AgAuIn2Bi2 (F222)

AgAuIn2Bi2 was modelled from AgCuIn2Bi2 (F222; itself made from AgIn2 by substitution) by replacing Cu by Au.

Method
r2SCAN: meta-GGA DFT (our DFT code), gave the structure
HSE06: hybrid DFT (our DFT code), relaxed for itself
PBEsol: plane-wave DFT (our DFT code), relaxed for itself
PET-MAD-S 1.6: machine-learned potential, relaxed for itself

Computing times, on virtual CPUs of a shared AMD EPYC server
Method | k-points | One run
r2SCAN (our DFT code) | 8×8×8 | 2.3 min on 1 CPU
PBEsol (our DFT code) | 8×8×8 | 71 s on 1 CPU
r2SCAN+SOC (our DFT code) | 8×8×8 | 2.2 min on 2 CPUs
MS0 (VASP) | 8×8×8 | not given
HSE06 (our DFT code) | 7×7×7 | 66 s on 8 CPUs
PET-MAD-S 1.6 | n/a | under 1 s on 1 CPU
One run is the wall time to compute the 6-atom cell from scratch, at fixed geometry with those k-points, plus any analysis of its bands, orbitals and charges, which differs between methods.

A machine-learned potential finds that this structure, once disturbed, distorts and gains at least 5 meV per atom. HSE06 tends to make a metal's bands too wide and its moments too large, so a GGA is often nearer to measurement. The density of states is a broadened average over interpolated bands, and can be 20% or more from the value at the Fermi level itself.

Properties
Property | r2SCAN | HSE06 | PBEsol | PET-MAD-S 1.6
Formation energy (eV/atom) | 0.023 | −0.015 | −0.035 | 0.007
Volume per atom (Å³) | 24.96 | 25.05 | 24.07 | 24.98
Bulk modulus (GPa) | n/a | 58 | 68 | n/a
Density of states at E_F (states/eV per atom) | 0.38 | 0.33 | 0.39 | n/a
Highest phonon at Γ (cm⁻¹) | 148 | 142 | 157 | 139

It has no band gap in r2SCAN. It has none in HSE06 either.

Stability
At 0 K, r2SCAN finds no imaginary vibration at the zone centre, though PET-MAD-S 1.6 finds almost no stiffness against one strain. In r2SCAN it is unstable against its elements.

Structure
The crystal is orthorhombic (F222). Its primitive cell in JSON:
{"lattice_angstrom": [[0.0, 5.2988, 4.9742], [2.8407, 0.0, 4.9742], [2.8407, 5.2988, 0.0]], "species": ["Au", "Ag", "In", "In", "Bi", "Bi"], "fractional": [[0.0, 0.0, 0.0], [0.5, 0.5, 0.5], [0.409, 0.091, 0.409], [0.091, 0.409, 0.091], [0.5902, 0.5902, 0.9098], [0.9098, 0.9098, 0.5902]]}